Li2Cr3O7 (P21/m)

The starting structure is that of Li2Ti3O7 (P21/m), with Ti replaced by Cr.

Method
VASP relaxed the atoms and the lattice in PBE+U, with PBE PAW potentials (Li_sv, O, Cr_pv), a 520 eV cutoff, Gaussian smearing of 0.05 eV, U = 3.7 eV on Cr d and 3×6×3 k-points along the computed cell's own vectors. r2SCAN was run once at that geometry, with no U, from the same starting spins. Its potential for Cr has the 3p shell in the core. The spins are collinear and spin–orbit coupling is left out, so no moment has an orbital part. An atom's moment is the part within a sphere round it, so the atoms' moments needn't add up to the cell's. In a test, such moments on V to Ni lay typically 0.2 to 0.4 μB from measured ordered moments. In a test, a search of spin orders like the one below ended with antiparallel spins for three in four known antiferromagnets, and with parallel ones for seven in eight ferromagnets.

Computing times, on virtual CPUs of a shared Intel Xeon server
Method | k-points | Work | Runs | Total CPU time
PBE+U (VASP) | 3×6×3 | 1 cell of 24 atoms, relaxed | 5 | 2.8 h
r2SCAN (VASP) | 3×6×3 | 1 cell of 24 atoms, fixed geometry | 1 | 62 min
A total includes any relaxation, mostly from another method's geometry, and further runs for band edges, spin states, other properties or references, whose cells and meshes can differ.

The PBE+U formation energy is against the pure elements, each relaxed by the same method but with no U on Cr. It includes the fitted corrections of Wang et al. (2021) that the Materials Project uses: −0.687 eV for each O and −1.999 eV for each Cr. In a test on known compounds, such values lay typically 0.05 eV per atom from measured enthalpies, and over 0.18 in one case of ten. It doesn't show whether the crystal is stable against other compounds.

Structure
The crystal is monoclinic (P21/m). Its 24-atom cell in POSCAR format:
Li2Cr3O7
1.0
7.6116 0 -0.002
0 3.7007 0
-1.2342 0 9.1213
Li O Cr
4 14 6
Direct
0.6061 0.75 0.8283
0.3939 0.25 0.1717
0.4292 0.75 0.4014
0.5708 0.25 0.5986
0.262 0.75 0.1638
0.738 0.25 0.8362
0.1884 0.75 0.4428
0.8116 0.25 0.5572
0.4792 0.75 0.6265
0.5208 0.25 0.3735
0.3465 0.75 0.8752
0.6535 0.25 0.1248
0.0121 0.75 0.753
0.9879 0.25 0.247
0.8106 0.75 0.3448
0.1894 0.25 0.6552
0.9156 0.75 0.0544
0.0844 0.25 0.9456
0.1551 0.75 0.9629
0.8449 0.25 0.0371
0.2572 0.75 0.662
0.7428 0.25 0.338
0.0548 0.75 0.2752
0.9452 0.25 0.7248

Spin moments in μB, in the same order of atoms:
PBE+U: 0.00 0.00 0.00 0.00 0.00 0.00 −0.19 −0.19 −0.09 −0.09 −0.20 −0.20 −0.06 −0.06 −0.10 −0.10 −0.07 −0.07 2.22 2.22 2.19 2.19 2.25 2.25
r2SCAN: 0.00 0.00 0.00 0.00 0.03 0.03 −0.18 −0.18 −0.03 −0.03 −0.19 −0.19 −0.04 −0.04 −0.13 −0.13 −0.06 −0.06 2.19 2.19 2.17 2.17 2.13 2.13

Results
Property | Method and value
Net spin moment of the 24-atom cell | PBE+U gives 12.00 μB, r2SCAN gives 12.00 μB
Formation energy | PBE+U gives −2.054 eV/atom
Volume | PBE+U gives 10.71 Å³ per atom

In PBE+U the state given has parallel spins, and a gap at the computed k-points. Its spins started with sizes of 4 μB on Cr. The crystal was first relaxed from a start with parallel spins, and two other patterns of signs were then tried at that geometry. The first state is the one given. The nearest other had antiparallel spins that cancel, and lay 13 meV per atom of Cr above it. An order that wasn't tried may lie lower. The relaxation kept the symmetry of the atoms and their starting spins. Any distortions of under 0.02 Å were then averaged out.